Relaxed structures: TiSi2

The outermost plane of Ti on both faces of a (001) film of TiSi2 was replaced by Zr, Hf or Ta. The film has 12 atoms in its cell. They relaxed, at the in-plane lattice that an earlier step gave it.

A (001) film of TiSi2, about 9 Å thick, relaxed in PBE (Quantum ESPRESSO):
12
Lattice="4.7872 0.0002 0 -2.3685 4.1602 0 0 0 19.4181" pbc="T T F"
Ti 2.394 0 6.523
Si -0.02 1.514 6.496
Si 2.438 2.646 6.496
Ti 0 0 8.581
Si 2.38 1.418 8.649
Si 0.039 2.743 8.649
Si 1.223 0.663 10.769
Ti -1.184 2.08 10.837
Si 1.195 3.498 10.769
Si 3.622 0.566 12.922
Ti 1.209 2.08 12.895
Si -1.204 3.595 12.922

A (001) film of TiSi2, about 9 Å thick, with Zr for the outermost Ti, relaxed in PBE (Quantum ESPRESSO):
12
Lattice="4.7872 0.0002 0 -2.3685 4.1602 0 0 0 19.4462" pbc="T T F"
Zr 2.394 0 6.291
Si -0.017 1.396 6.498
Si 2.436 2.765 6.498
Si 2.356 1.422 8.627
Si 0.063 2.738 8.627
Ti 0 0 8.663
Si 1.247 0.658 10.819
Ti -1.184 2.08 10.783
Si 1.171 3.502 10.819
Si 3.62 0.685 12.948
Si -1.202 3.476 12.948
Zr 1.209 2.08 13.156

A (001) film of TiSi2, about 9 Å thick, with Hf for the outermost Ti, relaxed in PBE (Quantum ESPRESSO):
12
Lattice="4.7872 0.0002 0 -2.3685 4.1602 0 0 0 19.4462" pbc="T T F"
Hf 2.394 0 6.335
Si -0.019 1.379 6.465
Si 2.437 2.781 6.465
Si 2.357 1.43 8.633
Si 0.062 2.73 8.633
Ti 0 0 8.651
Si 1.246 0.65 10.813
Ti -1.184 2.08 10.795
Si 1.173 3.51 10.813
Si 3.622 0.701 12.981
Si -1.203 3.459 12.981
Hf 1.209 2.08 13.111

A (001) film of TiSi2, about 9 Å thick, with Ta for the outermost Ti, relaxed in PBE (Quantum ESPRESSO):
12
Lattice="4.7872 0.0002 0 -2.3685 4.1602 0 0 0 19.4462" pbc="T T F"
Si -0.004 1.491 6.411
Si 2.423 2.67 6.411
Ta 2.394 0 6.602
Ti 0 0 8.557
Si 2.375 1.462 8.678
Si 0.043 2.699 8.678
Si 1.228 0.618 10.768
Si 1.191 3.542 10.768
Ti -1.184 2.08 10.889
Ta 1.209 2.08 12.844
Si 3.607 0.59 13.035
Si -1.188 3.571 13.035
